Crystal record: ZnAsP (P3m1)

This crystal was modelled from HgSbP (P3m1) by replacing Hg by Zn, then replacing Sb by As.

Structure relaxed by r2SCAN in the program VASP. Also run on that structure: RPA@r2SCAN (VASP). Relaxed separately: the hybrid HSE06 (VASP) and PBEsol (VASP).

Computing times, on virtual CPUs of a shared Intel Xeon server
Method | k-points | One run
r2SCAN (VASP) | 11×11×8 | not given
r2SCAN (GPAW) | 11×11×8 | 96 s on 2 CPUs
PBEsol (VASP) | 11×11×8 | not given
TM (VASP) | 11×11×8 | not given
HSE06 (VASP) | 10×10×6 | not given
RPA@r2SCAN (VASP) | n/a | not given
One run is the wall time to compute the 3-atom cell from scratch, at fixed geometry with those k-points, plus any analysis of its bands, orbitals and charges, which differs between methods. HSE06 (VASP) takes its exact exchange from every second k-point along each axis. The RPA's time for a cell covers about twenty starts of its program, on the primitive cell and several k-meshes, which count as one run.

The formation energy's elemental references include orthorhombic P. The RPA's numerical error is about 5 meV per atom in a crystal with a clear gap and 15 in one without, or at times three times that, so it doesn't resolve smaller differences. The Fermi velocity is from interpolated bands, which at times puts it 10 to 20% too low. HSE06 tends to make a metal's bands too wide and its moments too large, so a GGA is often nearer to measurement. The density of states is a broadened average over interpolated bands, and can be 20% or more from the value at the Fermi level itself.

The crystal is trigonal, P3m1 (No. 156), with a = 3.537 Å, c = 4.815 Å. Its sites are P 1c (2/3, 1/3, 0.674); As 1b (1/3, 2/3, 0.376); Zn 1a (0, 0, 0.998).

Formation energy (eV/atom): r2SCAN gives 0.140, HSE06 gives 0.161, PBEsol gives 0.091, RPA@r2SCAN gives 0.137
Volume per atom (Å³): r2SCAN gives 17.39, HSE06 gives 17.54, PBEsol gives 16.96
Bulk modulus (GPa): PBEsol gives 81
Density of states at E_F (states/eV per atom): r2SCAN gives 0.31, HSE06 gives 0.25, PBEsol gives 0.32
Highest phonon at Γ (cm⁻¹): PBEsol gives 289
Mean Fermi velocity (10⁵ m/s): r2SCAN gives 9.1, HSE06 gives 10.5, PBEsol gives 9.2

It has no band gap in r2SCAN. It has none in HSE06 either. The machine-learned potential MACE-MPA-0 disagrees on the bulk modulus, giving 53 GPa.

At 0 K, PBEsol finds no imaginary vibration at the zone centre. In r2SCAN it is unstable against its elements.